Relaxed structures: Sc6AgTe2

One point defect at a time was put into Sc6AgTe2: Ag-on-Sc antisite (4-fold site); Ag-on-Te antisite. The perfect cell has 27 atoms. Its lattice was held, and the atoms relaxed.

A neutral Ag-on-Sc antisite (4-fold site) in Sc6AgTe2 (P-62m), 27-atom cell, relaxed in r2SCAN:
27
Lattice="7.8486 0 3.821 -3.9243 6.7971 3.821 -3.9243 -6.7971 3.821" pbc="T T T"
Sc -0.948 -1.692 1.895
Sc 1.94 -0.025 1.895
Ag -0.944 1.636 1.975
Sc -2.419 -4.11 3.811
Sc 1.546 -2.677 3.832
Sc -3.057 0.046 3.819
Sc 4.769 0.039 3.811
Sc 1.489 2.671 3.819
Sc -2.353 4.075 3.766
Ag -0.007 0.013 3.906
Te -0.025 -4.551 5.739
Te 3.953 -2.254 5.739
Te -3.91 -2.233 5.72
Te -3.941 2.278 5.725
Te 3.888 2.269 5.72
Te -0.003 4.552 5.725
Sc -1 -1.767 5.77
Sc 2.03 -0.018 5.77
Sc -1.022 1.77 5.878
Ag 3.88 -6.72 7.593
Sc -3.155 0.004 7.642
Ag 0.025 -0.044 7.616
Sc 1.574 2.734 7.642
Sc 1.612 -2.793 7.694
Sc -1.013 1.754 9.377
Sc -0.97 -1.731 9.526
Sc 1.984 -0.025 9.526

A neutral Ag-on-Sc antisite (4-fold site) in Sc6AgTe2 (P-62m), 27-atom cell, relaxed in PBEsol:
27
Lattice="7.7901 0 3.7396 -3.895 6.7464 3.7396 -3.895 -6.7464 3.7396" pbc="T T T"
Sc -0.952 -1.691 1.86
Sc 1.94 -0.021 1.86
Ag -0.966 1.673 1.933
Sc -2.393 -4.074 3.73
Sc 1.538 -2.664 3.746
Sc -3.045 0.043 3.736
Sc 4.725 0.035 3.73
Sc 1.485 2.659 3.736
Sc -2.328 4.031 3.693
Ag -0.009 0.016 3.819
Te -0.019 -4.517 5.616
Te -3.883 -2.215 5.598
Te 3.921 -2.242 5.616
Sc -1.001 -1.769 5.64
Sc -5.81 -0.03 5.583
Sc 2.033 -0.017 5.64
Te -3.914 2.258 5.606
Te 3.86 2.255 5.598
Te 0.001 4.519 5.606
Sc 2.931 5.017 5.583
Sc -1.023 1.772 5.738
Ag 3.854 -6.675 7.442
Ag 0.023 -0.039 7.446
Sc 1.609 -2.787 7.529
Sc -3.133 0 7.48
Sc 1.567 2.714 7.48
Sc -1.01 1.75 9.191

A neutral Ag-on-Te antisite in Sc6AgTe2 (P-62m), 27-atom cell, relaxed in r2SCAN:
{"group": "R3", "cell": {"a": 13.594, "c": 11.463}, "sites": [["Ag", "3a", 0, 0, 0.1664], ["Ag", "9b", 0.0008, 0.3357, 0.6666], ["Sc", "9b", 0.0681, 0.8684, 0.6668], ["Sc", "9b", 0.0692, 0.8676, 0.3313], ["Sc", "9b", 0.0695, 0.8669, 0.002], ["Sc", "9b", 0.1685, 0.4175, 0.4978], ["Sc", "9b", 0.1707, 0.4194, 0.1688], ["Sc", "9b", 0.1738, 0.4227, 0.8332], ["Te", "3a", 0, 0, 0.4968], ["Te", "3a", 0, 0, 0.837], ["Te", "9b", 0.0015, 0.6678, 0.5001]]}

A neutral Ag-on-Te antisite in Sc6AgTe2 (P-62m), 27-atom cell, relaxed in PBEsol:
{"group": "R3", "cell": {"a": 13.493, "c": 11.219}, "sites": [["Ag", "3a", 0, 0, 0.1666], ["Ag", "9b", 0.0012, 0.3359, 0.6666], ["Sc", "9b", 0.0672, 0.8677, 0.6664], ["Sc", "9b", 0.0682, 0.8667, 0.3321], ["Sc", "9b", 0.0684, 0.8662, 0.0016], ["Sc", "9b", 0.1701, 0.4183, 0.4974], ["Sc", "9b", 0.1714, 0.4193, 0.169], ["Sc", "9b", 0.1743, 0.4228, 0.8332], ["Te", "3a", 0, 0, 0.4968], ["Te", "3a", 0, 0, 0.8368], ["Te", "9b", 0.001, 0.6674, 0.5001]]}
